Relaxed structures: WVO4

Films of WVO4 were cut with (001) or (100) faces. Each has the bulk's composition, and bare surfaces. Indices refer to the conventional cell of the ordered crystal (P-421m). The in-plane lattice was held at the bulk's, and all atoms relaxed.

WVO4 (P-421m), relaxed in r2SCAN:
{"group": "P-42_1m", "cell": {"a": 4.712, "c": 5.59}, "sites": [["O", "4e", 0.2051, 0.7051, 0.3743], ["O", "4e", 0.2203, 0.7203, 0.8715], ["V", "2c", 0, 0.5, 0.0913], ["W", "2c", 0, 0.5, 0.6438]]}

WVO4 (P-421m), relaxed in PBEsol:
{"group": "P-42_1m", "cell": {"a": 4.703, "c": 5.574}, "sites": [["O", "4e", 0.204, 0.704, 0.3729], ["O", "4e", 0.22, 0.72, 0.8707], ["V", "2c", 0, 0.5, 0.0919], ["W", "2c", 0, 0.5, 0.642]]}

The (001) surface of WVO4 (P-421m), 11.1 Å film, spin-polarized, relaxed in r2SCAN:
24
Lattice="4.712 0 0 0 4.712 0 0 0 22.7287" pbc="T T F"
O 1.238 1.118 6.154
O 3.474 3.594 6.154
W 0 2.356 6.667
V 2.356 0 7.535
O 3.671 1.315 7.813
O 1.041 3.397 7.813
V 0 2.356 9.144
O 1.417 0.939 9.232
O 3.295 3.773 9.232
W 2.356 0 10.526
O 3.753 1.397 10.72
O 0.959 3.315 10.72
O 1.397 0.959 12.009
O 3.315 3.753 12.009
W 0 2.356 12.203
O 3.773 1.417 13.497
O 0.939 3.295 13.497
V 2.356 0 13.584
O 1.315 1.041 14.916
O 3.397 3.671 14.916
V 0 2.356 15.194
W 2.356 0 16.061
O 3.594 1.238 16.574
O 1.118 3.474 16.574

The (100) surface of WVO4 (P-421m), 9.4 Å film, relaxed in r2SCAN:
24
Lattice="4.712 0 0 0 5.59 0 0 0 22.1258" pbc="T T F"
O 2.524 3.341 6.251
O 3.226 0.644 6.636
V 2.49 4.73 7.486
W 2.547 2.075 7.62
O 1.364 0.649 8.255
O 1.334 3.448 8.441
O 3.701 4.837 8.842
O 3.837 2.097 8.942
V 0.123 0.489 9.819
W 0.1 3.669 9.96
O 1.103 2.077 10.792
O 1.211 4.933 10.894
O 3.567 0.657 11.232
O 3.459 3.513 11.334
W 2.456 1.921 12.166
V 2.479 5.101 12.306
O 1.481 3.493 13.184
O 1.345 0.753 13.284
O 3.69 2.142 13.684
O 3.72 4.941 13.871
W 0.191 3.515 14.505
V 0.134 0.86 14.64
O 0.87 4.946 15.49
O 0.168 2.249 15.874
